Relaxed structures: SrAl2HfO6

Hydrostatic pressure was applied to SrAl2HfO6. The atoms and the lattice relaxed at each pressure.

SrAl2HfO6 (R32), unstable to distortion according to a learned potential, relaxed in PBEsol:
{"group": "R32", "cell": {"a": 5.253, "c": 12.726}, "sites": [["Al", "6c", 0, 0, 0.2473], ["Hf", "3a", 0, 0, 0], ["O", "9d", 0, 0.3902, 0], ["O", "9e", 0, 0.5525, 0.5], ["Sr", "3b", 0, 0, 0.5]]}

SrAl2HfO6 (R32), at 1.5 GPa, relaxed in PBEsol:
{"group": "R32", "cell": {"a": 5.241, "c": 12.683}, "sites": [["Al", "6c", 0, 0, 0.2475], ["Hf", "3a", 0, 0, 0], ["O", "9d", 0, 0.3909, 0], ["O", "9e", 0, 0.5523, 0.5], ["Sr", "3b", 0, 0, 0.5]]}

SrAl2HfO6 (R32), at 3 GPa, relaxed in PBEsol:
{"group": "R32", "cell": {"a": 5.229, "c": 12.641}, "sites": [["Al", "6c", 0, 0, 0.2476], ["Hf", "3a", 0, 0, 0], ["O", "9d", 0, 0.3915, 0], ["O", "9e", 0, 0.5522, 0.5], ["Sr", "3b", 0, 0, 0.5]]}

SrAl2HfO6 (R32), at 4.5 GPa, relaxed in PBEsol:
{"group": "R32", "cell": {"a": 5.218, "c": 12.601}, "sites": [["Al", "6c", 0, 0, 0.2478], ["Hf", "3a", 0, 0, 0], ["O", "9d", 0, 0.3922, 0], ["O", "9e", 0, 0.5521, 0.5], ["Sr", "3b", 0, 0, 0.5]]}
